Relaxed structures: GaNH2

In GaNH2, every Ga atom was replaced by Al or In. Each began in the structure of GaNH2, and the atoms and the lattice relaxed within its symmetry.

GaNH2 (P3m1), relaxed in r2SCAN+D3(BJ) (VASP):
{"group": "P3m1", "cell": {"a": 3.186, "c": 4.624}, "sites": [["Ga", "1a", 0, 0, 0.9988], ["H", "1a", 0, 0, 0.6606], ["H", "1b", "1/3", "2/3", 0.3596], ["N", "1b", "1/3", "2/3", 0.1386]]}

GaNH2 (P3m1), relaxed in rev-vdW-DF2 (Quantum ESPRESSO):
{"group": "P3m1", "cell": {"a": 3.211, "c": 4.668}, "sites": [["Ga", "1a", 0, 0, 0.9982], ["H", "1a", 0, 0, 0.6606], ["H", "1b", "1/3", "2/3", 0.3606], ["N", "1b", "1/3", "2/3", 0.1382]]}

GaNH2 (P3m1), relaxed in LDA (GPAW):
{"group": "P3m1", "cell": {"a": 3.196, "c": 4.515}, "sites": [["Ga", "1a", 0, 0, 0.9992], ["H", "1a", 0, 0, 0.6443], ["H", "1b", "1/3", "2/3", 0.3715], ["N", "1b", "1/3", "2/3", 0.1425]]}

GaNH2 (P3m1), relaxed in r2SCAN+rVV10 (VASP):
{"group": "P3m1", "cell": {"a": 3.188, "c": 4.623}, "sites": [["Ga", "1a", 0, 0, 0.9989], ["H", "1a", 0, 0, 0.66], ["H", "1b", "1/3", "2/3", 0.36], ["N", "1b", "1/3", "2/3", 0.1387]]}

AlNH2 (P3m1), relaxed in r2SCAN+D3(BJ) (VASP) (doubtful: two programs disagree under rev-vdW-DF2):
{"group": "P3m1", "cell": {"a": 3.126, "c": 4.486}, "sites": [["Al", "1a", 0, 0, 0.009], ["H", "1a", 0, 0, 0.6513], ["H", "1b", "1/3", "2/3", 0.3632], ["N", "1b", "1/3", "2/3", 0.1342]]}

AlNH2 (P3m1), relaxed in rev-vdW-DF2 (Quantum ESPRESSO) (doubtful: two programs disagree under rev-vdW-DF2):
{"group": "P3m1", "cell": {"a": 3.155, "c": 4.558}, "sites": [["Al", "1a", 0, 0, 0.0076], ["H", "1a", 0, 0, 0.653], ["H", "1b", "1/3", "2/3", 0.363], ["N", "1b", "1/3", "2/3", 0.134]]}

AlNH2 (P3m1), relaxed in LDA (GPAW):
{"group": "P3m1", "cell": {"a": 3.119, "c": 4.392}, "sites": [["Al", "1a", 0, 0, 0.0089], ["H", "1a", 0, 0, 0.639], ["H", "1b", "1/3", "2/3", 0.3734], ["N", "1b", "1/3", "2/3", 0.1363]]}

InNH2 (P3m1), relaxed in r2SCAN+D3(BJ) (VASP) (doubtful: two programs disagree under rev-vdW-DF2):
{"group": "P3m1", "cell": {"a": 3.547, "c": 4.693}, "sites": [["H", "1a", 0, 0, 0.6328], ["H", "1b", "1/3", "2/3", 0.3682], ["In", "1a", 0, 0, 0.006], ["N", "1b", "1/3", "2/3", 0.1506]]}

InNH2 (P3m1), relaxed in rev-vdW-DF2 (Quantum ESPRESSO) (doubtful: two programs disagree under rev-vdW-DF2):
{"group": "P3m1", "cell": {"a": 3.563, "c": 4.78}, "sites": [["H", "1a", 0, 0, 0.6362], ["H", "1b", "1/3", "2/3", 0.3667], ["In", "1a", 0, 0, 0.005], ["N", "1b", "1/3", "2/3", 0.1497]]}

InNH2 (P3m1), relaxed in LDA (GPAW):
{"group": "P3m1", "cell": {"a": 3.496, "c": 4.57}, "sites": [["H", "1a", 0, 0, 0.6219], ["H", "1b", "1/3", "2/3", 0.3787], ["In", "1a", 0, 0, 0.0043], ["N", "1b", "1/3", "2/3", 0.1527]]}

InNH2 (P3m1), relaxed in r2SCAN+rVV10 (VASP):
{"group": "P3m1", "cell": {"a": 3.546, "c": 4.693}, "sites": [["H", "1a", 0, 0, 0.6321], ["H", "1b", "1/3", "2/3", 0.3687], ["In", "1a", 0, 0, 0.0059], ["N", "1b", "1/3", "2/3", 0.1509]]}

AlNH2 (P3m1), held on the lattice of GaNH2, relaxed in r2SCAN+D3(BJ) (VASP):
{"group": "P3m1", "cell": {"a": 3.186, "c": 4.623}, "sites": [["Al", "1a", 0, 0, 0.0108], ["H", "1a", 0, 0, 0.6628], ["H", "1b", "1/3", "2/3", 0.3533], ["N", "1b", "1/3", "2/3", 0.1307]]}

AlNH2 (P3m1), held on the lattice of GaNH2, relaxed in rev-vdW-DF2 (Quantum ESPRESSO):
{"group": "P3m1", "cell": {"a": 3.211, "c": 4.666}, "sites": [["Al", "1a", 0, 0, 0.0094], ["H", "1a", 0, 0, 0.6623], ["H", "1b", "1/3", "2/3", 0.3549], ["N", "1b", "1/3", "2/3", 0.131]]}

AlNH2 (P3m1), held on the lattice of GaNH2, relaxed in LDA (GPAW):
{"group": "P3m1", "cell": {"a": 3.196, "c": 4.515}, "sites": [["Al", "1a", 0, 0, 0.0116], ["H", "1a", 0, 0, 0.6506], ["H", "1b", "1/3", "2/3", 0.3631], ["N", "1b", "1/3", "2/3", 0.1323]]}
